Computed properties of Sn5SSe3Te (I4mm)

This crystal was built from Pb5SSe3Te (I4mm; itself made from PbSe by substitution) by replacing Pb by Sn.

How was it computed?
We optimised the atoms and lattice with plane-wave r2SCAN in VASP, keeping the symmetry. We then ran the hybrid HSE06 (VASP) on the result. For comparison we relaxed it with PBEsol (VASP) and the machine-learned potential MACE-MPA-0.

Computing times, on virtual CPUs of a shared Intel Xeon server
Method | k-points | One run
r2SCAN (VASP) | 7×7×7 | 6.6 min on 2 CPUs
PBEsol (VASP) | 7×7×7 | 5.9 min on 1 CPU
mBEEF (VASP) | 7×7×7 | 7.6 min on 2 CPUs
LAK (VASP) | 7×7×7 | 17 min on 1 CPU
r2SCANh (VASP) | 4×4×4 | 7.9 min on 16 CPUs
HSE06 (VASP) | 4×4×4 | 27 min on 16 CPUs
MACE-MPA-0 | n/a | under 1 s on 1 CPU
One run is the wall time to compute the 10-atom cell from scratch, at fixed geometry with those k-points, plus any analysis of its bands, orbitals and charges, which differs between methods.

A machine-learned potential finds that this structure, once disturbed, distorts and gains at least 7 meV per atom. Spin-orbit coupling is left out of the properties listed below, though the crystal holds Te. The formation energy's elemental references include the S8 molecule.

What does the calculation predict?
Property | r2SCAN | HSE06 | PBEsol | MACE-MPA-0
Band gap (eV) | 0.20 | 0.35 | 0.00 | n/a
Formation energy (eV/atom) | −0.354 | n/a | −0.389 | −0.389
Volume per atom (Å³) | 28.37 | n/a | 27.02 | 28.59

What is known of its stability?
At 0 K, MACE-MPA-0 finds it unstable, with imaginary vibration at the zone centre (down to 81i cm⁻¹).

Where are the atoms?
data_Sn5SSe3Te
_symmetry_space_group_name_H-M 'I4mm'
_symmetry_Int_Tables_number 107
_cell_length_a 4.29
_cell_length_b 4.29
_cell_length_c 30.831
_cell_angle_alpha 90
_cell_angle_beta 90
_cell_angle_gamma 90
loop_
_atom_site_label
_atom_site_fract_x
_atom_site_fract_y
_atom_site_fract_z
S1 0 0 0.701
Se1 0 0 0.1041
Se2 0 0 0.9069
Se3 0 0 0.5053
Te1 0 0 0.3044
Sn1 0 0 0.9971
Sn2 0 0 0.597
Sn3 0 0 0.1943
Sn4 0 0 0.7875
Sn5 0 0 0.4024